Computed properties of ZrTi2TaSi8 (C222)

The starting structure is that of TiSi2 (Fddd), with 1/4 of the Ti replaced by Zr and 1/4 of the Ti replaced by Ta in one ordered arrangement.

VASP relaxed the cell in r2SCAN, with PBE PAW potentials (Si, Ti_sv, Zr_sv, Ta_pv), a 500 eV cutoff, Gaussian smearing of 0.1 eV. A copy was also relaxed with the machine-learned potential PET-OMat-S.

Computing times, on virtual CPUs of a shared server
Method | k-points | One run
r2SCAN (VASP) | 8×8×4 | not given
r2SCAN (GPAW) | 8×8×4 | 6 min on 8 CPUs
r2SCAN+rVV10 (VASP) | 8×8×4 | not given
PET-OMat-S | n/a | under 1 s on 1 CPU
One run is the wall time to compute the 12-atom cell from scratch, at fixed geometry with those k-points, plus any analysis of its bands, orbitals and charges, which differs between methods.

The density of states is a broadened average over interpolated bands, and can be 20% or more from the value at the Fermi level itself.

The crystal is orthorhombic (C222). Its primitive cell in POSCAR format:
ZrTi2TaSi8
1.0
2.4397 -4.323 0
2.4397 4.323 0
0 0 8.4037
Si Ti Zr Ta
8 2 1 1
Direct
0 0 0.835
0 0 0.165
0.5 0 0.0951
0.5 0 0.4054
0.5 0.5 0.3422
0.5 0.5 0.6578
0 0.5 0.5946
0 0.5 0.9049
0.5 0 0.7472
0 0.5 0.2528
0.5 0.5 0
0 0 0.5

Method | Formation energy (eV/atom) | Volume per atom (Å³) | Bulk modulus (GPa) | Density of states within 0.4 eV of E_F (states/eV per atom)
r2SCAN | −0.481 | 14.77 | n/a | 0.27
PET-OMat-S | −0.509 | 14.96 | 141 | n/a

It has no band gap in r2SCAN, and the states at the Fermi level are mainly Ti d and Si p.

At 0 K, PET-OMat-S finds no imaginary vibration in a supercell of 48 atoms.